Relaxed structures: Rh2NiZn4

In Rh2NiZn4, every Zn atom was replaced by Cu or In. Each began in the structure of Rh2NiZn4, and the atoms and the lattice relaxed within its symmetry.

Rh2NiZn4 (I4/mmm), relaxed in optB86b-vdW (VASP):
{"group": "I4/mmm", "cell": {"a": 5.771, "c": 6.035}, "sites": [["Ni", "2a", 0, 0, 0], ["Rh", "4c", 0, 0.5, 0], ["Zn", "8f", 0.25, 0.25, 0.25]]}

Rh2NiZn4 (I4/mmm), relaxed in r2SCAN+rVV10 (our DFT code):
{"group": "I4/mmm", "cell": {"a": 5.713, "c": 5.994}, "sites": [["Ni", "2a", 0, 0, 0], ["Rh", "4c", 0, 0.5, 0], ["Zn", "8f", 0.25, 0.25, 0.25]]}

Rh2NiZn4 (I4/mmm), relaxed in HISS (our DFT code):
{"group": "I4/mmm", "cell": {"a": 5.757, "c": 6.001}, "sites": [["Ni", "2a", 0, 0, 0], ["Rh", "4c", 0, 0.5, 0], ["Zn", "8f", 0.25, 0.25, 0.25]]}

Rh2NiZn4 (I4/mmm), relaxed in HSE06 (our DFT code):
{"group": "I4/mmm", "cell": {"a": 5.783, "c": 6.017}, "sites": [["Ni", "2a", 0, 0, 0], ["Rh", "4c", 0, 0.5, 0], ["Zn", "8f", 0.25, 0.25, 0.25]]}

Rh2NiCu4 (I4/mmm), spin-polarized, unstable to distortion according to a learned potential, relaxed in PBEsol (our DFT code):
{"group": "I4/mmm", "cell": {"a": 5.895, "c": 5.341}, "sites": [["Cu", "8f", 0.25, 0.25, 0.25], ["Ni", "2a", 0, 0, 0], ["Rh", "4c", 0, 0.5, 0]]}

Rh2NiCu4 (I4/mmm), spin-polarized, unstable to distortion according to a learned potential, relaxed in r2SCAN+rVV10 (our DFT code):
{"group": "I4/mmm", "cell": {"a": 5.762, "c": 5.592}, "sites": [["Cu", "8f", 0.25, 0.25, 0.25], ["Ni", "2a", 0, 0, 0], ["Rh", "4c", 0, 0.5, 0]]}

Rh2NiIn4 (I4/mmm), relaxed in PBEsol (our DFT code):
{"group": "I4/mmm", "cell": {"a": 6.323, "c": 6.229}, "sites": [["In", "8f", 0.25, 0.25, 0.25], ["Ni", "2a", 0, 0, 0], ["Rh", "4c", 0, 0.5, 0]]}

Rh2NiIn4 (I4/mmm), relaxed in optB86b-vdW (VASP):
{"group": "I4/mmm", "cell": {"a": 6.376, "c": 6.275}, "sites": [["In", "8f", 0.25, 0.25, 0.25], ["Ni", "2a", 0, 0, 0], ["Rh", "4c", 0, 0.5, 0]]}

Rh2NiIn4 (I4/mmm), relaxed in r2SCAN+rVV10 (our DFT code):
{"group": "I4/mmm", "cell": {"a": 6.318, "c": 6.256}, "sites": [["In", "8f", 0.25, 0.25, 0.25], ["Ni", "2a", 0, 0, 0], ["Rh", "4c", 0, 0.5, 0]]}

Rh2NiIn4 (I4/mmm), relaxed in HISS (our DFT code):
{"group": "I4/mmm", "cell": {"a": 6.339, "c": 6.194}, "sites": [["In", "8f", 0.25, 0.25, 0.25], ["Ni", "2a", 0, 0, 0], ["Rh", "4c", 0, 0.5, 0]]}

Rh2NiIn4 (I4/mmm), relaxed in HSE06 (our DFT code):
{"group": "I4/mmm", "cell": {"a": 6.366, "c": 6.224}, "sites": [["In", "8f", 0.25, 0.25, 0.25], ["Ni", "2a", 0, 0, 0], ["Rh", "4c", 0, 0.5, 0]]}

Rh2NiCu4 (I4/mmm), held on the lattice of Rh2NiZn4, spin-polarized, relaxed in r2SCAN (our DFT code):
{"group": "I4/mmm", "cell": {"a": 5.738, "c": 6.01}, "sites": [["Cu", "8f", 0.25, 0.25, 0.25], ["Ni", "2a", 0, 0, 0], ["Rh", "4c", 0, 0.5, 0]]}

Rh2NiCu4 (I4/mmm), held on the lattice of Rh2NiZn4, spin-polarized, relaxed in PBEsol (our DFT code):
{"group": "I4/mmm", "cell": {"a": 5.719, "c": 5.984}, "sites": [["Cu", "8f", 0.25, 0.25, 0.25], ["Ni", "2a", 0, 0, 0], ["Rh", "4c", 0, 0.5, 0]]}

Rh2NiCu4 (I4/mmm), held on the lattice of Rh2NiZn4, spin-polarized, relaxed in r2SCAN+rVV10 (our DFT code):
{"group": "I4/mmm", "cell": {"a": 5.713, "c": 5.994}, "sites": [["Cu", "8f", 0.25, 0.25, 0.25], ["Ni", "2a", 0, 0, 0], ["Rh", "4c", 0, 0.5, 0]]}

Rh2NiCu4 (I4/mmm), held on the lattice of Rh2NiZn4, spin-polarized, relaxed in HISS (our DFT code):
{"group": "I4/mmm", "cell": {"a": 5.757, "c": 6.003}, "sites": [["Cu", "8f", 0.25, 0.25, 0.25], ["Ni", "2a", 0, 0, 0], ["Rh", "4c", 0, 0.5, 0]]}

Rh2NiCu4 (I4/mmm), held on the lattice of Rh2NiZn4, spin-polarized, relaxed in HSE06 (our DFT code):
{"group": "I4/mmm", "cell": {"a": 5.783, "c": 6.017}, "sites": [["Cu", "8f", 0.25, 0.25, 0.25], ["Ni", "2a", 0, 0, 0], ["Rh", "4c", 0, 0.5, 0]]}
